Relaxed structures: TiS2

In a sheet of TiS2, one Ti atom in 12 was replaced by Zr, Nb or Bi. All runs used one cell of 36 atoms, in which the atoms and the in-plane lattice relaxed.

A sheet of TiS2, relaxed in PBEsol:
36
Lattice="-10.0508 5.8036 0 -0.0006 -11.6061 0 0 0 15.8479" pbc="T T F"
S -0.005 -9.674 6.499
S -5.03 -6.772 6.499
S -1.68 -6.772 6.499
S -6.705 -3.871 6.499
S -3.355 -3.871 6.499
S -0.004 -3.871 6.499
S -8.38 -0.969 6.499
S -5.03 -0.969 6.499
S -1.679 -0.969 6.499
S -6.705 1.932 6.499
S -3.354 1.932 6.499
S -8.38 4.834 6.499
Ti -1.68 -8.707 7.924
Ti -6.705 -5.805 7.924
Ti -3.355 -5.805 7.924
Ti -0.004 -5.805 7.924
Ti -8.38 -2.903 7.924
Ti -5.03 -2.904 7.924
Ti -1.679 -2.904 7.924
Ti -6.705 -0.002 7.924
Ti -3.354 -0.002 7.924
Ti -0.004 -0.002 7.924
Ti -8.38 2.9 7.924
Ti -5.029 2.899 7.924
S -3.355 -7.74 9.348
S -0.004 -7.74 9.348
S -8.38 -4.838 9.348
S -5.03 -4.838 9.348
S -1.679 -4.838 9.348
S -6.705 -1.936 9.348
S -3.355 -1.936 9.348
S -0.004 -1.937 9.348
S -8.38 0.965 9.348
S -5.03 0.965 9.348
S -1.679 0.965 9.348
S -6.705 3.867 9.348

Zr substituting for Ti in a sheet of TiS2, 1 in 12, relaxed in PBEsol:
36
Lattice="-10.1305 5.8496 0 -0.0006 -11.6981 0 0 0 15.8479" pbc="T T F"
S -0.095 -9.803 6.472
S -5.059 -6.836 6.505
S -1.701 -6.821 6.51
S -6.668 -3.953 6.472
S -3.367 -3.906 6.505
S -0.008 -3.887 6.505
S -5.061 -0.972 6.51
S -1.704 -0.987 6.505
S -8.446 -0.873 6.472
S -3.395 1.943 6.505
S -6.755 1.963 6.505
S -8.446 4.863 6.51
Ti -1.728 -8.776 7.924
Ti -6.741 -5.881 7.924
Ti -3.381 -5.851 7.924
Ti -0.022 -5.821 7.924
Zr -8.447 -2.926 7.924
Ti -5.035 -2.927 7.924
Ti -1.693 -2.927 7.924
Ti -6.74 0.028 7.924
Ti -3.381 -0.002 7.924
Ti -0.022 -0.033 7.924
Ti -8.446 2.923 7.924
Ti -5.069 2.922 7.924
S -3.396 -7.796 9.342
S -5.062 -4.881 9.337
S -1.704 -4.866 9.342
S -0.007 -1.967 9.342
S -3.367 -1.947 9.342
S -8.446 0.982 9.337
S -5.058 0.983 9.342
S -1.701 0.968 9.337
S -6.754 3.882 9.342
S -0.094 -7.749 9.375
S -8.447 -4.98 9.375
S -6.668 -1.9 9.375

Zr substituting for Ti in a sheet of TiS2, 1 in 12, relaxed in r2SCAN:
36
Lattice="-10.3486 5.9755 0 -0.0006 -11.95 0 0 0 15.8479" pbc="T T F"
S -0.094 -10.012 6.494
S -5.168 -6.984 6.528
S -1.737 -6.969 6.531
S -6.815 -4.037 6.494
S -3.439 -3.989 6.528
S -0.008 -3.971 6.528
S -5.171 -0.994 6.531
S -1.74 -1.009 6.528
S -8.628 -0.895 6.494
S -6.899 2.004 6.528
S -3.468 1.986 6.528
S -8.628 4.968 6.531
Ti -1.764 -8.965 7.924
Ti -6.886 -6.007 7.924
Ti -3.454 -5.977 7.924
Ti -0.022 -5.947 7.924
Zr -8.628 -2.989 7.924
Ti -5.144 -2.99 7.924
Ti -1.729 -2.99 7.924
Ti -6.886 0.028 7.924
Ti -3.454 -0.002 7.924
Ti -0.022 -0.033 7.924
Ti -8.628 2.986 7.924
Ti -5.178 2.985 7.924
S -3.469 -7.965 9.319
S -5.171 -4.986 9.317
S -1.74 -4.971 9.319
S -3.439 -1.99 9.319
S -0.008 -2.009 9.319
S -8.628 1.003 9.317
S -5.168 1.004 9.319
S -1.737 0.989 9.317
S -6.899 3.967 9.319
S -0.094 -7.918 9.353
S -8.629 -5.084 9.353
S -6.814 -1.942 9.353

Nb substituting for Ti in a sheet of TiS2, 1 in 12, relaxed in PBEsol:
36
Lattice="-10.042 5.7985 0 -0.0006 -11.5959 0 0 0 15.8479" pbc="T T F"
S -0.028 -9.679 6.473
S -5.025 -6.768 6.491
S -1.679 -6.766 6.496
S -6.676 -3.881 6.473
S -3.35 -3.867 6.491
S -0.005 -3.867 6.491
S -5.025 -0.968 6.496
S -1.678 -0.97 6.491
S -8.373 -0.941 6.473
S -6.698 1.931 6.491
S -3.353 1.931 6.491
S -8.372 4.829 6.496
Ti -1.702 -8.699 7.924
Ti -6.687 -5.821 7.924
Ti -3.352 -5.8 7.924
Ti -0.016 -5.78 7.924
Nb -8.373 -2.901 7.924
Ti -5.002 -2.901 7.924
Ti -1.678 -2.901 7.924
Ti -6.687 0.019 7.924
Ti -3.351 -0.002 7.924
Ti -0.016 -0.023 7.924
Ti -8.373 2.897 7.924
Ti -5.025 2.897 7.924
S -3.353 -7.733 9.356
S -0.028 -7.719 9.375
S -8.373 -4.86 9.375
S -5.025 -4.834 9.351
S -1.678 -4.832 9.356
S -6.676 -1.921 9.375
S -3.35 -1.935 9.356
S -0.005 -1.936 9.356
S -8.373 0.965 9.351
S -5.025 0.966 9.356
S -1.678 0.964 9.351
S -6.698 3.863 9.356

Nb substituting for Ti in a sheet of TiS2, 1 in 12, relaxed in r2SCAN:
36
Lattice="-10.264 5.9267 0 -0.0006 -11.8522 0 0 0 15.8479" pbc="T T F"
S -0.021 -9.889 6.496
S -5.138 -6.917 6.513
S -1.716 -6.916 6.519
S -6.83 -3.962 6.496
S -3.425 -3.952 6.513
S -0.006 -3.954 6.513
S -8.558 -0.97 6.496
S -5.136 -0.989 6.519
S -1.714 -0.991 6.513
S -6.846 1.973 6.513
S -3.426 1.975 6.513
S -8.557 4.936 6.519
Ti -1.746 -8.891 7.924
Ti -6.832 -5.955 7.924
Ti -3.426 -5.928 7.924
Ti -0.02 -5.902 7.924
Nb -8.558 -2.965 7.924
Ti -5.106 -2.965 7.924
Ti -1.715 -2.965 7.924
Ti -6.832 0.025 7.924
Ti -3.426 -0.002 7.924
Ti -0.02 -0.029 7.924
Ti -8.558 2.961 7.924
Ti -5.136 2.961 7.924
S -3.426 -7.905 9.334
S -5.136 -4.941 9.328
S -1.714 -4.94 9.334
S -3.425 -1.979 9.334
S -0.006 -1.977 9.334
S -8.558 0.987 9.328
S -5.137 0.987 9.334
S -1.716 0.985 9.328
S -6.845 3.949 9.334
S -0.021 -7.894 9.352
S -8.558 -4.96 9.352
S -6.83 -1.968 9.352

Bi substituting for Ti in a sheet of TiS2, 1 in 12, relaxed in PBEsol:
36
Lattice="-10.2222 5.9025 0 -0.0006 -11.8039 0 0 0 15.8479" pbc="T T F"
S -0.248 -9.979 6.448
S -6.576 -4.077 6.448
S -8.523 -0.705 6.448
S -5.075 -6.917 6.511
S -1.716 -6.883 6.515
S -3.366 -3.958 6.511
S -0.009 -3.887 6.511
S -5.107 -0.981 6.515
S -1.749 -1.015 6.511
S -3.457 1.944 6.511
S -6.814 2.015 6.511
S -8.523 4.907 6.515
Ti -1.766 -8.855 7.924
Ti -6.791 -5.954 7.924
Ti -3.412 -5.904 7.924
Ti -0.033 -5.855 7.924
Bi -8.523 -2.953 7.924
Ti -5.058 -2.953 7.924
Ti -1.708 -2.953 7.924
Ti -0.033 -0.052 7.924
Ti -6.79 0.048 7.924
Ti -3.412 -0.002 7.924
Ti -8.523 2.949 7.924
Ti -5.115 2.949 7.924
S -3.458 -7.851 9.336
S -5.108 -4.925 9.333
S -1.749 -4.891 9.336
S -0.009 -2.02 9.336
S -3.366 -1.949 9.336
S -8.523 0.991 9.333
S -5.075 1.011 9.336
S -1.716 0.977 9.333
S -6.814 3.883 9.336
S -0.248 -7.731 9.399
S -8.523 -5.201 9.399
S -6.576 -1.829 9.399

Bi substituting for Ti in a sheet of TiS2, 1 in 12, relaxed in r2SCAN:
36
Lattice="-10.4078 6.0097 0 -0.0006 -12.0183 0 0 0 15.8479" pbc="T T F"
S -0.225 -10.145 6.466
S -5.174 -7.04 6.527
S -1.748 -7.008 6.529
S -6.723 -4.136 6.466
S -3.433 -4.025 6.527
S -0.011 -3.965 6.527
S -5.199 -0.998 6.529
S -1.773 -1.031 6.527
S -8.678 -0.749 6.466
S -6.937 2.044 6.527
S -3.514 1.985 6.527
S -8.677 4.995 6.529
Ti -1.796 -9.016 7.924
Ti -6.915 -6.06 7.924
Ti -3.474 -6.011 7.924
Ti -0.033 -5.963 7.924
Bi -8.678 -3.007 7.924
Ti -5.152 -3.007 7.924
Ti -1.739 -3.007 7.924
Ti -0.032 -0.051 7.924
Ti -6.915 0.047 7.924
Ti -3.474 -0.002 7.924
Ti -8.677 3.003 7.924
Ti -5.208 3.002 7.924
S -3.515 -7.998 9.32
S -5.199 -5.015 9.318
S -1.773 -4.983 9.32
S -3.433 -1.989 9.32
S -0.01 -2.049 9.32
S -8.678 1.01 9.318
S -5.174 1.026 9.32
S -1.748 0.994 9.318
S -6.937 3.961 9.32
S -0.225 -7.887 9.381
S -8.678 -5.264 9.381
S -6.722 -1.878 9.381
